Relaxed structures: Bi3Te2S

In Bi3Te2S, one Bi atom in 18 (next to 3 Bi) was replaced by Si, Ti or Cd. All runs used one cell of 36 atoms, in which the atoms and the lattice relaxed.

Si substituting for Bi (next to 3 Bi) in Bi3Te2S (P-3m1), 1 in 18, spin-polarized, relaxed in r2SCAN+D3(BJ):
{"group": "P31m", "cell": {"a": 7.436, "c": 23.803}, "sites": [["Bi", "1a", 0, 0, 0.7199], ["Bi", "2b", "1/3", "2/3", 0.462], ["Bi", "2b", "1/3", "2/3", 0.7211], ["Bi", "3c", 0, 0.3322, 0.105], ["Bi", "3c", 0, 0.3334, 0.8962], ["Bi", "3c", 0, 0.6637, 0.2806], ["Bi", "3c", 0, 0.688, 0.5291], ["S", "1a", 0, 0, 0.9481], ["S", "2b", "1/3", "2/3", 0.9482], ["S", "3c", 0, 0.6669, 0.053], ["Si", "1a", 0, 0, 0.4702], ["Te", "1a", 0, 0, 0.1934], ["Te", "2b", "1/3", "2/3", 0.1931], ["Te", "3c", 0, 0.3281, 0.3556], ["Te", "3c", 0, 0.3358, 0.6458], ["Te", "3c", 0, 0.6674, 0.8079]]}

Si substituting for Bi (next to 3 Bi) in Bi3Te2S (P-3m1), 1 in 18, spin-polarized, relaxed in rVV10:
{"group": "P31m", "cell": {"a": 7.592, "c": 23.764}, "sites": [["Bi", "1a", 0, 0, 0.7196], ["Bi", "2b", "1/3", "2/3", 0.4622], ["Bi", "2b", "1/3", "2/3", 0.721], ["Bi", "3c", 0, 0.3322, 0.1019], ["Bi", "3c", 0, 0.3334, 0.8991], ["Bi", "3c", 0, 0.6633, 0.2805], ["Bi", "3c", 0, 0.6895, 0.5304], ["S", "1a", 0, 0, 0.9521], ["S", "2b", "1/3", "2/3", 0.9521], ["S", "3c", 0, 0.6669, 0.0489], ["Si", "1a", 0, 0, 0.4692], ["Te", "1a", 0, 0, 0.1921], ["Te", "2b", "1/3", "2/3", 0.1917], ["Te", "3c", 0, 0.3276, 0.3571], ["Te", "3c", 0, 0.3365, 0.644], ["Te", "3c", 0, 0.6676, 0.8091]]}

Ti substituting for Bi (next to 3 Bi) in Bi3Te2S (P-3m1), 1 in 18, spin-polarized, relaxed in r2SCAN+D3(BJ):
{"group": "P31m", "cell": {"a": 7.474, "c": 23.349}, "sites": [["Bi", "1a", 0, 0, 0.2824], ["Bi", "2b", "1/3", "2/3", 0.2805], ["Bi", "2b", "1/3", "2/3", 0.5375], ["Bi", "3c", 0, 0.2841, 0.4772], ["Bi", "3c", 0, 0.3312, 0.718], ["Bi", "3c", 0, 0.6665, 0.1031], ["Bi", "3c", 0, 0.67, 0.8945], ["S", "1a", 0, 0, 0.0506], ["S", "2b", "1/3", "2/3", 0.0496], ["S", "3c", 0, 0.3265, 0.9443], ["Te", "1a", 0, 0, 0.8022], ["Te", "2b", "1/3", "2/3", 0.8005], ["Te", "3c", 0, 0.3327, 0.1917], ["Te", "3c", 0, 0.664, 0.3567], ["Te", "3c", 0, 0.6817, 0.6365], ["Ti", "1a", 0, 0, 0.5626]]}

Ti substituting for Bi (next to 3 Bi) in Bi3Te2S (P-3m1), 1 in 18, spin-polarized, relaxed in rVV10:
{"group": "P31m", "cell": {"a": 7.638, "c": 23.307}, "sites": [["Bi", "1a", 0, 0, 0.7174], ["Bi", "2b", "1/3", "2/3", 0.464], ["Bi", "2b", "1/3", "2/3", 0.7194], ["Bi", "3c", 0, 0.3321, 0.102], ["Bi", "3c", 0, 0.3334, 0.8994], ["Bi", "3c", 0, 0.6681, 0.2815], ["Bi", "3c", 0, 0.7169, 0.5253], ["S", "1a", 0, 0, 0.9529], ["S", "2b", "1/3", "2/3", 0.9537], ["S", "3c", 0, 0.6719, 0.0512], ["Te", "1a", 0, 0, 0.1964], ["Te", "2b", "1/3", "2/3", 0.1979], ["Te", "3c", 0, 0.3174, 0.3646], ["Te", "3c", 0, 0.3363, 0.6417], ["Te", "3c", 0, 0.6672, 0.8093], ["Ti", "1a", 0, 0, 0.4383]]}

Cd substituting for Bi (next to 3 Bi) in Bi3Te2S (P-3m1), 1 in 18, spin-polarized, relaxed in r2SCAN+D3(BJ):
{"group": "P31m", "cell": {"a": 7.428, "c": 23.826}, "sites": [["Bi", "1a", 0, 0, 0.7192], ["Bi", "2b", "1/3", "2/3", 0.4653], ["Bi", "2b", "1/3", "2/3", 0.7211], ["Bi", "3c", 0, 0.3329, 0.8961], ["Bi", "3c", 0, 0.3373, 0.1048], ["Bi", "3c", 0, 0.6683, 0.2808], ["Bi", "3c", 0, 0.6907, 0.5312], ["Cd", "1a", 0, 0, 0.4508], ["S", "1a", 0, 0, 0.9492], ["S", "2b", "1/3", "2/3", 0.9483], ["S", "3c", 0, 0.6638, 0.0528], ["Te", "1a", 0, 0, 0.1957], ["Te", "2b", "1/3", "2/3", 0.193], ["Te", "3c", 0, 0.3254, 0.357], ["Te", "3c", 0, 0.3384, 0.6454], ["Te", "3c", 0, 0.6687, 0.8085]]}

Cd substituting for Bi (next to 3 Bi) in Bi3Te2S (P-3m1), 1 in 18, spin-polarized, relaxed in rVV10:
{"group": "P31m", "cell": {"a": 7.589, "c": 23.815}, "sites": [["Bi", "1a", 0, 0, 0.2807], ["Bi", "2b", "1/3", "2/3", 0.2784], ["Bi", "2b", "1/3", "2/3", 0.5349], ["Bi", "3c", 0, 0.3104, 0.4667], ["Bi", "3c", 0, 0.3327, 0.7201], ["Bi", "3c", 0, 0.664, 0.8985], ["Bi", "3c", 0, 0.6673, 0.1008], ["Cd", "1a", 0, 0, 0.549], ["S", "1a", 0, 0, 0.0469], ["S", "2b", "1/3", "2/3", 0.0479], ["S", "3c", 0, 0.3354, 0.9513], ["Te", "1a", 0, 0, 0.8062], ["Te", "2b", "1/3", "2/3", 0.8085], ["Te", "3c", 0, 0.3307, 0.1902], ["Te", "3c", 0, 0.66, 0.3558], ["Te", "3c", 0, 0.6741, 0.6426]]}
